Relaxed structures: Ga5AlN4P2

In Ga5AlN4P2, every Ga atom was replaced by B or In. Each began in the structure of Ga5AlN4P2, and the atoms and the lattice relaxed within its symmetry.

B5AlN4P2 (Cm), relaxed in PBE (VASP) (doubtful: the result may have an error that comes from the set-up or the analysis):
{"group": "Cm", "cell": {"a": 11.542, "b": 2.7, "c": 8.694, "beta": 106.37}, "sites": [["Al", "2a", 0.0056, 0.5, 0.272], ["B", "2a", 0.1601, 0.5, 0.7638], ["B", "2a", 0.2436, 0, 0.5696], ["B", "2a", 0.2502, 0, 0.0139], ["B", "2a", 0.3281, 0.5, 0.2839], ["B", "2a", 0.4952, 0.5, 0.5696], ["N", "2a", 0.141, 0, 0.6685], ["N", "2a", 0.2203, 0.5, 0.931], ["N", "2a", 0.3136, 0, 0.1818], ["N", "2a", 0.4595, 0.5, 0.3944], ["P", "2a", 0.2122, 0.5, 0.4094], ["P", "2a", 0.4206, 0, 0.6924]]}
